Relaxed structures: MgZn4Te5

In MgZn4Te5, one Te atom in 15 (site 5 of 5) was replaced by Br or Sb. All runs used one cell of 30 atoms, in which the atoms and the lattice relaxed.

Br substituting for Te (site 5 of 5) in MgZn4Te5 (Cm), 1 in 15, relaxed in r2SCAN (our DFT code):
30
Lattice="6.6034 -3.8125 -0.0008 -0.0043 7.6175 0.0004 -2.2029 1.2718 17.7895" pbc="T T T"
Te 2.203 -1.267 0.864
Te -0.004 2.536 0.865
Br 4.395 2.539 0.903
Zn 4.398 -2.429 1.776
Zn 2.101 1.216 1.777
Zn 0.087 5.026 1.768
Te 2.219 1.277 4.387
Te -0.019 5.088 4.383
Te 4.4 5.055 4.387
Zn 0.017 0.008 5.219
Zn 4.403 -0.021 5.218
Zn 2.181 3.817 5.216
Te 0.003 0 7.871
Te 4.402 -0.005 7.871
Te 2.198 3.808 7.868
Mg 2.201 -1.272 8.918
Mg -0.001 2.539 8.919
Mg 4.399 2.537 8.916
Te 2.2 -1.268 11.72
Te -0.004 2.539 11.72
Te 4.396 2.539 11.72
Zn 2.196 1.274 12.553
Zn -0.004 5.079 12.552
Zn 4.392 5.076 12.553
Te 4.404 -2.541 15.222
Te 2.2 1.266 15.222
Te -0.004 5.079 15.224
Zn 2.197 3.808 15.906
Zn 0 0.001 15.988
Zn 4.4 -0.002 15.988

Br substituting for Te (site 5 of 5) in MgZn4Te5 (Cm), 1 in 15, relaxed in PBEsol (VASP):
30
Lattice="6.5543 -3.7841 -0.0011 -0.0042 7.5609 0.0006 -2.187 1.2627 17.6845" pbc="T T T"
Te 2.187 -1.258 0.855
Te -0.003 2.517 0.855
Br 4.364 2.52 0.899
Zn 0.075 4.996 1.748
Zn 4.366 -2.43 1.754
Zn 2.101 1.216 1.755
Te -0.02 5.051 4.35
Te 2.201 1.268 4.353
Te 4.367 5.018 4.353
Zn 0.016 0.009 5.174
Zn 4.368 -0.02 5.173
Zn 2.165 3.789 5.172
Te 0.003 0 7.806
Te 4.369 -0.005 7.805
Te 2.182 3.779 7.803
Mg -0.001 2.521 8.876
Mg 4.366 2.518 8.872
Mg 2.18 6.299 8.876
Te 2.183 -1.257 11.667
Te -0.007 2.52 11.668
Te 4.363 2.52 11.667
Zn 2.179 1.267 12.489
Zn -0.003 5.041 12.488
Zn 4.356 5.038 12.489
Te 4.371 -2.522 15.138
Te 2.183 1.257 15.138
Te -0.003 5.041 15.14
Zn 2.182 3.779 15.84
Zn -0.001 0 15.896
Zn 4.368 -0.002 15.895

Sb substituting for Te (site 5 of 5) in MgZn4Te5 (Cm), 1 in 15, relaxed in r2SCAN (our DFT code):
30
Lattice="6.5457 -3.7791 -0.0321 0.0015 7.5608 0.0161 -2.2476 1.2977 17.8841" pbc="T T T"
Te 2.172 -1.253 0.899
Te -0.01 2.526 0.915
Sb 4.348 2.531 0.88
Zn 2.233 1.295 1.72
Zn 4.361 4.98 1.72
Zn -0.042 5.065 1.716
Te 4.331 -2.488 4.372
Te 2.139 1.273 4.388
Te -0.031 5.059 4.392
Zn 4.334 0.029 5.227
Zn 2.162 3.793 5.231
Zn -0.038 7.573 5.26
Te 4.329 0.025 7.882
Te 2.147 3.801 7.888
Te -0.037 7.58 7.915
Mg 4.332 2.54 8.947
Mg -0.03 2.54 8.956
Mg 2.151 6.318 8.956
Te 4.321 2.546 11.75
Te -0.037 2.548 11.757
Te 2.141 6.319 11.757
Zn 4.331 -2.493 12.606
Zn 2.143 1.276 12.622
Zn -0.038 5.063 12.648
Te 4.317 -2.489 15.241
Te 2.133 1.286 15.257
Te -0.044 5.067 15.289
Zn -0.047 0.029 16.136
Zn 4.316 0.027 16.12
Zn 2.154 3.797 16.172

Sb substituting for Te (site 5 of 5) in MgZn4Te5 (Cm), 1 in 15, relaxed in PBEsol (VASP):
30
Lattice="6.4969 -3.751 -0.0346 0.0017 7.5049 0.0173 -2.2363 1.2911 17.7777" pbc="T T T"
Te 2.157 -1.243 0.892
Te -0.011 2.506 0.91
Sb 4.316 2.512 0.874
Zn 2.21 1.283 1.703
Zn 4.327 4.95 1.703
Zn -0.04 5.027 1.7
Te 4.3 -2.469 4.333
Te 2.123 1.263 4.35
Te -0.028 5.02 4.355
Zn 4.303 0.029 5.182
Zn 2.148 3.764 5.187
Zn -0.036 7.516 5.216
Te 4.295 0.027 7.816
Te 2.13 3.774 7.823
Te -0.039 7.524 7.85
Mg -0.031 2.522 8.912
Mg 4.298 2.523 8.905
Mg 2.134 6.272 8.912
Te -0.041 2.534 11.703
Te 4.282 2.532 11.696
Te 2.119 6.274 11.703
Zn 4.295 -2.469 12.539
Zn 2.121 1.267 12.557
Zn -0.045 5.03 12.584
Te 4.278 -2.468 15.155
Te 2.111 1.281 15.173
Te -0.049 5.032 15.206
Zn -0.051 0.031 16.043
Zn 4.279 0.03 16.025
Zn 2.132 3.773 16.075
